Relaxed structures: Ca6VO8

In Ca6VO8, one Ca atom in 12 was replaced by Na, Cu or Y. All runs used one cell of 30 atoms, in which the atoms and the lattice relaxed.

Na substituting for Ca in Ca6VO8 (Fm-3m), 1 in 12, spin-polarized, relaxed in PBEsol:
{"group": "C2/m", "cell": {"a": 9.336, "b": 9.296, "c": 9.339, "beta": 90.31}, "sites": [["Ca", "2a", 0, 0, 0], ["Ca", "2b", 0, 0.5, 0], ["Ca", "2d", 0, 0.5, 0.5], ["Ca", "4e", 0.25, 0.25, 0], ["Ca", "4f", 0.25, 0.25, 0.5], ["Ca", "8j", 0.0005, 0.2474, 0.7467], ["Na", "2c", 0, 0, 0.5], ["O", "4g", 0, 0.2495, 0], ["O", "4h", 0, 0.2551, 0.5], ["O", "4i", 0.0398, 0.5, 0.7518], ["O", "4i", 0.0468, 0, 0.2433], ["O", "4i", 0.2444, 0.5, 0.5473], ["O", "4i", 0.2489, 0.5, 0.9619], ["O", "8j", 0.2499, 0.2876, 0.7498], ["V", "4i", 0.2486, 0, 0.2528]]}

Cu substituting for Ca in Ca6VO8 (Fm-3m), 1 in 12, spin-polarized, relaxed in PBEsol:
{"group": "C2/m", "cell": {"a": 9.404, "b": 9.102, "c": 9.379, "beta": 90.99}, "sites": [["Ca", "2a", 0, 0, 0], ["Ca", "2b", 0, 0.5, 0], ["Ca", "2d", 0, 0.5, 0.5], ["Ca", "4e", 0.25, 0.25, 0], ["Ca", "4f", 0.25, 0.25, 0.5], ["Ca", "8j", 0.0004, 0.2434, 0.7466], ["Cu", "2c", 0, 0, 0.5], ["O", "4g", 0, 0.2489, 0], ["O", "4h", 0, 0.2312, 0.5], ["O", "4i", 0.0356, 0.5, 0.7491], ["O", "4i", 0.0526, 0, 0.2414], ["O", "4i", 0.2369, 0.5, 0.548], ["O", "4i", 0.2471, 0.5, 0.962], ["O", "8j", 0.2482, 0.2844, 0.7497], ["V", "4i", 0.2482, 0.5, 0.7484]]}

Y substituting for Ca in Ca6VO8 (Fm-3m), 1 in 12, spin-polarized, relaxed in PBEsol:
{"group": "C2/m", "cell": {"a": 9.34, "b": 9.339, "c": 9.336, "beta": 90.37}, "sites": [["Ca", "2b", 0, 0.5, 0], ["Ca", "2c", 0, 0, 0.5], ["Ca", "2d", 0, 0.5, 0.5], ["Ca", "4e", 0.25, 0.25, 0], ["Ca", "4f", 0.25, 0.25, 0.5], ["Ca", "8j", 0.0006, 0.2525, 0.7474], ["O", "4g", 0, 0.2442, 0], ["O", "4h", 0, 0.2497, 0.5], ["O", "4i", 0.0263, 0, 0.243], ["O", "4i", 0.0335, 0.5, 0.752], ["O", "4i", 0.2439, 0, 0.0255], ["O", "4i", 0.2493, 0, 0.4652], ["O", "8j", 0.2487, 0.2099, 0.2487], ["V", "4i", 0.2498, 0, 0.2513], ["Y", "2a", 0, 0, 0]]}
